Relaxed structures: HfZr2TiO8

In HfZr2TiO8, every Ti atom was replaced by Si or Sn. Each began in the structure of HfZr2TiO8, and the atoms and the lattice relaxed within its symmetry.

HfZr2SiO8 (Amm2), held on the lattice of HfZr2TiO8, relaxed in PBE (VASP):
{"group": "Amm2", "cell": {"a": 3.569, "b": 7.112, "c": 10.555}, "sites": [["Hf", "2b", 0.5, 0, 0.5113], ["O", "2a", 0, 0, 0.1784], ["O", "2a", 0, 0, 0.412], ["O", "2a", 0, 0, 0.6501], ["O", "2a", 0, 0, 0.9327], ["O", "4e", 0.5, 0.2023, 0.8417], ["O", "4e", 0.5, 0.2173, 0.0768], ["Si", "2b", 0.5, 0, 0.9752], ["Zr", "4d", 0, 0.2464, 0.2516]]}
